Relaxed structures: Ag2Al2Se3Te

Biaxial strain was applied to Ag2Al2Se3Te in the (001) plane. Positive strain is tensile. Indices refer to the conventional cell of the ordered crystal (C2). On the tetragonal axes of the simpler crystal in which Se and Te aren't told apart, (001) is of the type {101}. The atoms and the rest of the lattice relaxed, so that the only stress is the imposed one.

Ag2Al2Se3Te (C2), -1% biaxial strain in the (001) plane, relaxed in r2SCAN:
{"group": "C2", "cell": {"a": 12.518, "b": 5.982, "c": 6.225, "beta": 117.52}, "sites": [["Ag", "4c", 0.134, 0.993, 0.88], ["Al", "4c", 0.1284, 0.5235, 0.3887], ["Se", "2b", 0, 0.7383, 0.5], ["Se", "4c", 0.2471, 0.2663, 0.7065], ["Te", "2a", 0, 0.2902, 0]]}

Ag2Al2Se3Te (C2), -1% biaxial strain in the (001) plane, relaxed in PBEsol:
{"group": "C2", "cell": {"a": 12.556, "b": 5.901, "c": 6.112, "beta": 117.08}, "sites": [["Ag", "4c", 0.1334, 0.9944, 0.8762], ["Al", "4c", 0.1285, 0.523, 0.3887], ["Se", "2b", 0, 0.7436, 0.5], ["Se", "4c", 0.2482, 0.2665, 0.7157], ["Te", "2a", 0, 0.2828, 0]]}

Ag2Al2Se3Te (C2), -2% biaxial strain in the (001) plane, relaxed in r2SCAN:
{"group": "C2", "cell": {"a": 12.392, "b": 5.921, "c": 6.285, "beta": 117.38}, "sites": [["Ag", "4c", 0.1357, 0.9883, 0.8865], ["Al", "4c", 0.1276, 0.5247, 0.3879], ["Se", "2b", 0, 0.7441, 0.5], ["Se", "4c", 0.2448, 0.2658, 0.7035], ["Te", "2a", 0, 0.2925, 0]]}

Ag2Al2Se3Te (C2), -2% biaxial strain in the (001) plane, relaxed in PBEsol:
{"group": "C2", "cell": {"a": 12.429, "b": 5.842, "c": 6.173, "beta": 116.95}, "sites": [["Ag", "4c", 0.1348, 0.9897, 0.8825], ["Al", "4c", 0.1277, 0.5241, 0.388], ["Se", "2b", 0, 0.7495, 0.5], ["Se", "4c", 0.246, 0.2659, 0.7127], ["Te", "2a", 0, 0.2853, 0]]}

Ag2Al2Se3Te (C2), -3% biaxial strain in the (001) plane, relaxed in r2SCAN:
{"group": "C2", "cell": {"a": 12.265, "b": 5.861, "c": 6.345, "beta": 117.28}, "sites": [["Ag", "4c", 0.1375, 0.9837, 0.8919], ["Al", "4c", 0.1267, 0.5258, 0.3869], ["Se", "2b", 0, 0.7499, 0.5], ["Se", "4c", 0.2427, 0.2656, 0.7008], ["Te", "2a", 0, 0.2943, 0]]}

Ag2Al2Se3Te (C2), -3% biaxial strain in the (001) plane, relaxed in PBEsol:
{"group": "C2", "cell": {"a": 12.301, "b": 5.782, "c": 6.238, "beta": 116.89}, "sites": [["Ag", "4c", 0.1363, 0.9851, 0.8886], ["Al", "4c", 0.1268, 0.5252, 0.3874], ["Se", "2b", 0, 0.7556, 0.5], ["Se", "4c", 0.2438, 0.2651, 0.7095], ["Te", "2a", 0, 0.2877, 0]]}

Ag2Al2Se3Te (C2), -3% biaxial strain in the (001) plane, other dimensions held, relaxed in r2SCAN:
{"group": "C2", "cell": {"a": 12.264, "b": 5.861, "c": 6.126, "beta": 116.98}, "sites": [["Ag", "4c", 0.136, 0.9846, 0.8949], ["Al", "4c", 0.1275, 0.5277, 0.3894], ["Se", "2b", 0, 0.7516, 0.5], ["Se", "4c", 0.2412, 0.2614, 0.702], ["Te", "2a", 0, 0.2951, 0]]}

Ag2Al2Se3Te (C2), -3% biaxial strain in the (001) plane, other dimensions held, relaxed in PBEsol:
{"group": "C2", "cell": {"a": 12.302, "b": 5.782, "c": 6.011, "beta": 116.49}, "sites": [["Ag", "4c", 0.134, 0.9823, 0.9024], ["Al", "4c", 0.128, 0.5304, 0.3933], ["Se", "2b", 0, 0.763, 0.5], ["Se", "4c", 0.2385, 0.2549, 0.7067], ["Te", "2a", 0, 0.2959, 0]]}
